Relaxed structures: BaSrIn2N2

In BaSrIn2N2, every Sr atom was replaced by Ca or Pb. Each began in the structure of BaSrIn2N2, and the atoms and the lattice relaxed within its symmetry.

BaSrIn2N2 (Imma), relaxed in SCAN+rVV10 (VASP):
{"group": "Imma", "cell": {"a": 5.574, "b": 5.669, "c": 16.712}, "sites": [["Ba", "4e", 0, 0.25, 0.1782], ["In", "4e", 0, 0.25, 0.463], ["In", "4e", 0, 0.25, 0.9554], ["N", "4e", 0, 0.25, 0.3397], ["N", "4e", 0, 0.25, 0.8308], ["Sr", "4e", 0, 0.25, 0.6754]]}

BaSrIn2N2 (Imma), relaxed in WC (SIESTA):
{"group": "Imma", "cell": {"a": 5.566, "b": 5.651, "c": 16.732}, "sites": [["Ba", "4e", 0, 0.25, 0.3224], ["In", "4e", 0, 0.25, 0.0375], ["In", "4e", 0, 0.25, 0.5439], ["N", "4e", 0, 0.25, 0.1622], ["N", "4e", 0, 0.25, 0.6701], ["Sr", "4e", 0, 0.25, 0.824]]}

BaCaIn2N2 (Imma), unstable to distortion according to a learned potential, relaxed in PBEsol (our DFT code):
{"group": "Imma", "cell": {"a": 5.359, "b": 5.617, "c": 16.441}, "sites": [["Ba", "4e", 0, 0.25, 0.8208], ["Ca", "4e", 0, 0.25, 0.3194], ["In", "4e", 0, 0.25, 0.0484], ["In", "4e", 0, 0.25, 0.5351], ["N", "4e", 0, 0.25, 0.1758], ["N", "4e", 0, 0.25, 0.6599]]}

BaCaIn2N2 (Imma), unstable to distortion according to a learned potential, relaxed in HSE06 (our DFT code):
{"group": "Imma", "cell": {"a": 5.465, "b": 5.622, "c": 16.645}, "sites": [["Ba", "4e", 0, 0.25, 0.32], ["Ca", "4e", 0, 0.25, 0.8183], ["In", "4e", 0, 0.25, 0.0384], ["In", "4e", 0, 0.25, 0.5494], ["N", "4e", 0, 0.25, 0.1607], ["N", "4e", 0, 0.25, 0.6744]]}

BaCaIn2N2 (Imma), unstable to distortion according to a learned potential, relaxed in WC (SIESTA):
{"group": "Imma", "cell": {"a": 5.396, "b": 5.622, "c": 16.52}, "sites": [["Ba", "4e", 0, 0.25, 0.8214], ["Ca", "4e", 0, 0.25, 0.3194], ["In", "4e", 0, 0.25, 0.0476], ["In", "4e", 0, 0.25, 0.5348], ["N", "4e", 0, 0.25, 0.1762], ["N", "4e", 0, 0.25, 0.6606]]}

BaPbIn2N2 (Imma), unstable to distortion according to a learned potential, relaxed in PBEsol (our DFT code):
{"group": "Imma", "cell": {"a": 5.581, "b": 5.626, "c": 16.447}, "sites": [["Ba", "4e", 0, 0.25, 0.32], ["In", "4e", 0, 0.25, 0.037], ["In", "4e", 0, 0.25, 0.545], ["N", "4e", 0, 0.25, 0.1627], ["N", "4e", 0, 0.25, 0.6725], ["Pb", "4e", 0, 0.25, 0.8208]]}

BaPbIn2N2 (Imma), unstable to distortion according to a learned potential, relaxed in SCAN+rVV10 (VASP):
{"group": "Imma", "cell": {"a": 5.617, "b": 5.663, "c": 16.469}, "sites": [["Ba", "4e", 0, 0.25, 0.1796], ["In", "4e", 0, 0.25, 0.4636], ["In", "4e", 0, 0.25, 0.9555], ["N", "4e", 0, 0.25, 0.3382], ["N", "4e", 0, 0.25, 0.8281], ["Pb", "4e", 0, 0.25, 0.6802]]}

BaPbIn2N2 (Imma), unstable to distortion according to a learned potential, relaxed in HSE06 (our DFT code):
{"group": "Imma", "cell": {"a": 5.682, "b": 5.711, "c": 16.532}, "sites": [["Ba", "4e", 0, 0.25, 0.18], ["In", "4e", 0, 0.25, 0.4602], ["In", "4e", 0, 0.25, 0.9522], ["N", "4e", 0, 0.25, 0.3363], ["N", "4e", 0, 0.25, 0.8261], ["Pb", "4e", 0, 0.25, 0.6815]]}

BaPbIn2N2 (Imma), unstable to distortion according to a learned potential, relaxed in WC (SIESTA):
{"group": "Imma", "cell": {"a": 5.6, "b": 5.64, "c": 16.592}, "sites": [["Ba", "4e", 0, 0.25, 0.6795], ["In", "4e", 0, 0.25, 0.4568], ["In", "4e", 0, 0.25, 0.9638], ["N", "4e", 0, 0.25, 0.3286], ["N", "4e", 0, 0.25, 0.8374], ["Pb", "4e", 0, 0.25, 0.1776]]}

BaCaIn2N2 (Imma), held on the lattice of BaSrIn2N2, relaxed in r2SCAN (our DFT code):
{"group": "Imma", "cell": {"a": 5.62, "b": 5.7, "c": 16.818}, "sites": [["Ba", "4e", 0, 0.25, 0.6792], ["Ca", "4e", 0, 0.25, 0.1822], ["In", "4e", 0, 0.25, 0.4505], ["In", "4e", 0, 0.25, 0.9618], ["N", "4e", 0, 0.25, 0.3252], ["N", "4e", 0, 0.25, 0.8391]]}

BaCaIn2N2 (Imma), held on the lattice of BaSrIn2N2, relaxed in PBEsol (our DFT code):
{"group": "Imma", "cell": {"a": 5.535, "b": 5.643, "c": 16.667}, "sites": [["Ba", "4e", 0, 0.25, 0.6792], ["Ca", "4e", 0, 0.25, 0.1819], ["In", "4e", 0, 0.25, 0.4509], ["In", "4e", 0, 0.25, 0.9624], ["N", "4e", 0, 0.25, 0.3246], ["N", "4e", 0, 0.25, 0.8386]]}

BaCaIn2N2 (Imma), held on the lattice of BaSrIn2N2, relaxed in HSE06 (our DFT code):
{"group": "Imma", "cell": {"a": 5.613, "b": 5.679, "c": 16.869}, "sites": [["Ba", "4e", 0, 0.25, 0.6797], ["Ca", "4e", 0, 0.25, 0.1831], ["In", "4e", 0, 0.25, 0.4497], ["In", "4e", 0, 0.25, 0.9596], ["N", "4e", 0, 0.25, 0.3258], ["N", "4e", 0, 0.25, 0.838]]}

BaCaIn2N2 (Imma), held on the lattice of BaSrIn2N2, relaxed in WC (SIESTA):
{"group": "Imma", "cell": {"a": 5.566, "b": 5.651, "c": 16.732}, "sites": [["Ba", "4e", 0, 0.25, 0.3214], ["Ca", "4e", 0, 0.25, 0.8182], ["In", "4e", 0, 0.25, 0.0371], ["In", "4e", 0, 0.25, 0.5481], ["N", "4e", 0, 0.25, 0.162], ["N", "4e", 0, 0.25, 0.6758]]}
